Crystal record: MgYPdCu (F-43m)

MgYPdCu was modelled from MgYPdAg (F-43m) by replacing Ag by Cu.

The geometry is from r2SCAN (our DFT code, 500 eV cutoff) under symmetry constraints. Values from PBEsol (our DFT code) and the machine-learned potential SevenNet-l3i5 follow a separate relaxation.

Computing times, on virtual CPUs of a shared AMD EPYC server
Method | k-points | One run
r2SCAN (our DFT code) | 9×9×9 | 31 s on 1 CPU
PBEsol (our DFT code) | 9×9×9 | 14 s on 1 CPU
MS2 (VASP) | 9×9×9 | not given
HSE06 (our DFT code) | 7×7×7 | 57 s on 2 CPUs
sX-LDA (VASP) | 8×8×8 | not given
SevenNet-l3i5 | n/a | under 1 s on 1 CPU
One run is the wall time to compute the 4-atom cell from scratch, at fixed geometry with those k-points, plus any analysis of its bands, orbitals and charges, which differs between methods. sX-LDA (VASP) takes its exact exchange from every second k-point along each axis.

The plasma energy is the unscreened one, from the bands' slopes on the Fermi surface, which was sampled on a fine grid of its own, and not on the k-mesh. It is not the plasmon's energy, which is shifted by transitions between bands. Among metals that have been measured, Drude fits to optical data mostly come within 10% of such values for simple and noble metals. They are up to about 40% lower for transition metals and their compounds, and lower still for strongly correlated ones. The resistivity is only the part that phonons cause in a perfect, ordered crystal, by the Boltzmann equation with harmonic phonons and no thermal expansion. In tests, half of 74 compounds measured 1.1 to 2 times r2SCAN's value, or 1.2 to 2.1 times PBEsol's, in part from their defects. A quarter measured more, carbides often several times as much, and a few about a third less than was computed.

The crystal is cubic (F-43m). Its primitive cell in extended XYZ format, in Å:
4
Lattice="0 3.3402 3.3402 3.3402 0 3.3402 3.3402 3.3402 0" pbc="T T T"
Mg 3.34 3.34 3.34
Y 0 0 0
Pd 5.01 5.01 5.01
Cu 1.67 1.67 1.67

Property | r2SCAN | PBEsol | SevenNet-l3i5
Formation energy (eV/atom) | −0.482 | −0.466 | −0.521
Volume per atom (Å³) | 18.63 | 18.18 | 18.87
Resistivity from phonons at 300 K (mean over directions), in μΩ cm | 23.6 | 22.1 | n/a
Drude plasma energy (mean over directions), in eV | 6.17 | 5.92 | n/a

It has no band gap in r2SCAN. It has none in HSE06 or sX-LDA either.

At 0 K, r2SCAN finds no imaginary vibration in a supercell of 108 atoms.